Relaxed structures: Sn3GeSi12

In Sn3GeSi12, one Sn atom in 9 (next to 3 Si and 1 Sn) was replaced by Ga or In. All runs used one cell of 48 atoms, in which the atoms and the lattice relaxed.

Sn3GeSi12 (Cm), relaxed in r2SCAN:
{"group": "Cm", "cell": {"a": 13.265, "b": 3.983, "c": 13.922, "beta": 99.82}, "sites": [["Ge", "2a", 0.3627, 0, 0.5608], ["Si", "2a", 0.0483, 0, 0.3171], ["Si", "2a", 0.06, 0.5, 0.093], ["Si", "2a", 0.0643, 0, 0.8683], ["Si", "2a", 0.1209, 0, 0.1767], ["Si", "2a", 0.1285, 0.5, 0.949], ["Si", "2a", 0.3053, 0, 0.2138], ["Si", "2a", 0.313, 0.5, 0.9727], ["Si", "2a", 0.3179, 0.5, 0.4614], ["Si", "2a", 0.3313, 0, 0.7303], ["Si", "2a", 0.3687, 0.5, 0.3031], ["Si", "2a", 0.3745, 0, 0.0629], ["Si", "2a", 0.3843, 0.5, 0.8229], ["Sn", "2a", 0.0592, 0.5, 0.5905], ["Sn", "2a", 0.1235, 0.5, 0.4153], ["Sn", "2a", 0.1375, 0, 0.712]]}

Sn3GeSi12 (Cm), relaxed in PBEsol:
{"group": "Cm", "cell": {"a": 13.234, "b": 3.956, "c": 13.91, "beta": 99.76}, "sites": [["Ge", "2a", 0.3617, 0, 0.561], ["Si", "2a", 0.0476, 0, 0.316], ["Si", "2a", 0.0595, 0.5, 0.0929], ["Si", "2a", 0.0639, 0, 0.8694], ["Si", "2a", 0.1211, 0, 0.1762], ["Si", "2a", 0.129, 0.5, 0.9495], ["Si", "2a", 0.305, 0, 0.2136], ["Si", "2a", 0.313, 0.5, 0.9729], ["Si", "2a", 0.3185, 0.5, 0.461], ["Si", "2a", 0.3324, 0, 0.7308], ["Si", "2a", 0.3683, 0.5, 0.3028], ["Si", "2a", 0.3745, 0, 0.0631], ["Si", "2a", 0.3842, 0.5, 0.8237], ["Sn", "2a", 0.0588, 0.5, 0.5892], ["Sn", "2a", 0.1241, 0.5, 0.4143], ["Sn", "2a", 0.1383, 0, 0.7136]]}

Ga substituting for Sn (next to 3 Si and 1 Sn) in Sn3GeSi12 (Cm), 1 in 9, relaxed in r2SCAN:
48
Lattice="6.6305 -5.9047 0.0149 -6.6305 -5.9047 -0.0149 2.3805 0 -13.7297" pbc="T T T"
Si 4.797 -7.872 -13.358
Si -1.834 -5.905 -13.368
Si 4.797 -3.937 -13.358
Si 0.553 -9.836 -13.045
Si 0.558 -5.905 -13.049
Si 0.553 -1.973 -13.045
Si 1.225 -7.869 -11.916
Si 7.853 -5.905 -11.912
Si 1.225 -3.94 -11.916
Si 3.505 -7.876 -11.302
Si -3.129 -5.905 -11.309
Si 3.505 -3.933 -11.302
Si -2.642 -7.873 -10.021
Si 3.948 -5.905 -10.011
Si -2.642 -3.936 -10.021
Sn -0.11 -7.808 -9.766
Sn 6.48 -5.905 -9.786
Sn -0.11 -4.001 -9.766
Sn 0.65 -9.839 -8.074
Sn 0.65 -1.97 -8.074
Sn 0.537 -5.905 -7.873
Ge 3.188 -9.864 -7.679
Ge 3.109 -5.905 -7.702
Ge 3.188 -1.945 -7.679
Si 3.515 -7.867 -6.333
Si -2.984 -5.905 -6.303
Si 3.515 -3.943 -6.333
Sn -0.657 -9.815 -5.69
Sn -0.657 -1.995 -5.69
Ga -0.706 -5.905 -5.633
Si 0.081 -7.764 -4.423
Si 0.081 -4.045 -4.423
Si 6.759 -5.905 -4.348
Si 2.426 -7.868 -4.179
Si -4.156 -5.905 -4.196
Si 2.426 -3.942 -4.179
Si -3.545 -7.877 -2.96
Si -3.545 -3.932 -2.96
Si 3.089 -5.905 -2.948
Si -1.182 -7.873 -2.474
Si -1.182 -3.937 -2.474
Si 5.445 -5.905 -2.43
Si -0.572 -9.833 -1.291
Si -0.581 -5.905 -1.297
Si -0.572 -1.977 -1.291
Si 1.813 -9.841 -0.878
Si 1.808 -5.905 -0.882
Si 1.813 -1.969 -0.878

Ga substituting for Sn (next to 3 Si and 1 Sn) in Sn3GeSi12 (Cm), 1 in 9, relaxed in PBEsol:
48
Lattice="6.6129 -5.8868 0.0154 -6.6129 -5.8868 -0.0154 2.373 0 -13.6931" pbc="T T T"
Si 4.783 -7.848 -13.325
Si -1.83 -5.887 -13.333
Si 4.783 -3.926 -13.325
Si 0.546 -9.807 -13.011
Si 0.552 -5.887 -13.018
Si 0.546 -1.967 -13.011
Si 1.225 -7.845 -11.892
Si 7.834 -5.887 -11.887
Si 1.225 -3.929 -11.892
Si 3.498 -7.853 -11.277
Si -3.12 -5.887 -11.283
Si 3.498 -3.92 -11.277
Si -2.639 -7.849 -9.999
Si 3.928 -5.887 -9.989
Si -2.639 -3.925 -9.999
Sn 6.458 -5.887 -9.767
Sn -0.109 -7.773 -9.746
Sn -0.109 -4.001 -9.746
Sn 0.642 -9.807 -8.053
Sn 0.642 -1.967 -8.053
Sn 0.526 -5.887 -7.833
Ge 3.182 -9.834 -7.662
Ge 3.101 -5.887 -7.685
Ge 3.182 -1.94 -7.662
Si 3.501 -7.843 -6.315
Si -2.984 -5.887 -6.287
Si 3.501 -3.931 -6.315
Sn -0.658 -9.785 -5.667
Sn -0.658 -1.989 -5.667
Ga -0.72 -5.887 -5.6
Si 0.087 -7.74 -4.405
Si 0.087 -4.034 -4.405
Si 6.744 -5.887 -4.326
Si 2.425 -7.845 -4.166
Si -4.142 -5.887 -4.184
Si 2.425 -3.929 -4.166
Si -3.531 -7.853 -2.952
Si -3.531 -3.92 -2.952
Si 3.084 -5.887 -2.94
Si -1.179 -7.851 -2.463
Si -1.179 -3.923 -2.463
Si 5.427 -5.887 -2.416
Si -0.566 -9.803 -1.285
Si -0.577 -5.887 -1.296
Si -0.566 -1.971 -1.285
Si 1.81 -9.812 -0.877
Si 1.803 -5.887 -0.883
Si 1.81 -1.962 -0.877

In substituting for Sn (next to 3 Si and 1 Sn) in Sn3GeSi12 (Cm), 1 in 9, relaxed in r2SCAN:
48
Lattice="6.6533 -5.9218 0.0193 -6.6533 -5.9218 -0.0193 2.3796 0 -13.7756" pbc="T T T"
Si 4.809 -7.898 -13.399
Si -1.843 -5.922 -13.418
Si 4.809 -3.946 -13.399
Si 0.548 -9.874 -13.082
Si 0.555 -5.922 -13.096
Si 0.548 -1.969 -13.082
Si 1.224 -7.896 -11.972
Si 1.224 -3.947 -11.972
Si 7.867 -5.922 -11.936
Si -3.157 -5.922 -11.363
Si 3.508 -7.898 -11.341
Si 3.508 -3.946 -11.341
Si -2.677 -7.891 -10.069
Si 3.983 -5.922 -10.052
Si -2.677 -3.953 -10.069
Sn -0.141 -7.839 -9.844
Sn 6.514 -5.922 -9.797
Sn -0.141 -4.004 -9.844
Sn 0.61 -9.831 -8.114
Sn 0.61 -2.013 -8.114
Sn 0.597 -5.922 -8.018
Ge 3.146 -9.873 -7.725
Ge 3.155 -5.922 -7.734
Ge 3.146 -1.971 -7.725
Si 3.525 -7.896 -6.35
Si -3.147 -5.922 -6.373
Si 3.525 -3.947 -6.35
Sn -0.662 -9.849 -5.709
In -0.728 -5.922 -5.671
Sn -0.662 -1.994 -5.709
Si 0.132 -7.876 -4.359
Si 0.132 -3.967 -4.359
Si 6.76 -5.922 -4.35
Si 2.469 -7.905 -4.172
Si -4.198 -5.922 -4.21
Si 2.469 -3.939 -4.172
Si -3.535 -7.889 -2.966
Si -3.535 -3.954 -2.966
Si 3.101 -5.922 -2.943
Si -1.173 -7.903 -2.446
Si 5.456 -5.922 -2.427
Si -1.173 -3.941 -2.446
Si -0.573 -9.873 -1.278
Si -0.565 -5.922 -1.29
Si -0.573 -1.97 -1.278
Si 1.825 -9.872 -0.88
Si 1.823 -5.922 -0.873
Si 1.825 -1.972 -0.88

In substituting for Sn (next to 3 Si and 1 Sn) in Sn3GeSi12 (Cm), 1 in 9, relaxed in PBEsol:
48
Lattice="6.6345 -5.9034 0.0196 -6.6345 -5.9034 -0.0196 2.372 0 -13.7353" pbc="T T T"
Si 4.795 -7.874 -13.363
Si -1.838 -5.903 -13.381
Si 4.795 -3.932 -13.363
Si 0.549 -5.903 -13.062
Si 0.54 -9.844 -13.045
Si 0.54 -1.963 -13.045
Si 1.225 -7.871 -11.946
Si 7.844 -5.903 -11.905
Si 1.225 -3.936 -11.946
Si 3.501 -7.874 -11.313
Si -3.149 -5.903 -11.336
Si 3.501 -3.933 -11.313
Si -2.676 -7.865 -10.045
Si 3.968 -5.903 -10.028
Si -2.676 -3.942 -10.045
Sn -0.143 -7.799 -9.824
Sn 6.495 -5.903 -9.768
Sn -0.143 -4.008 -9.824
Sn 0.6 -9.789 -8.091
Sn 0.6 -2.017 -8.091
Sn 0.588 -5.903 -7.971
Ge 3.139 -9.839 -7.707
Ge 3.151 -5.903 -7.715
Ge 3.139 -1.967 -7.707
Si -3.15 -5.903 -6.358
Si 3.513 -7.871 -6.331
Si 3.513 -3.936 -6.331
Sn -0.662 -9.817 -5.683
Sn -0.662 -1.99 -5.683
In -0.746 -5.903 -5.633
Si 0.138 -7.849 -4.34
Si 6.744 -5.903 -4.329
Si 0.138 -3.958 -4.34
Si 2.469 -7.88 -4.159
Si -4.183 -5.903 -4.197
Si 2.469 -3.927 -4.159
Si -3.519 -7.864 -2.958
Si -3.519 -3.943 -2.958
Si 3.096 -5.903 -2.934
Si -1.17 -7.879 -2.434
Si 5.438 -5.903 -2.413
Si -1.17 -3.927 -2.434
Si -0.567 -9.844 -1.271
Si -0.559 -5.903 -1.288
Si -0.567 -1.963 -1.271
Si 1.821 -9.842 -0.881
Si 1.818 -5.903 -0.872
Si 1.821 -1.965 -0.881
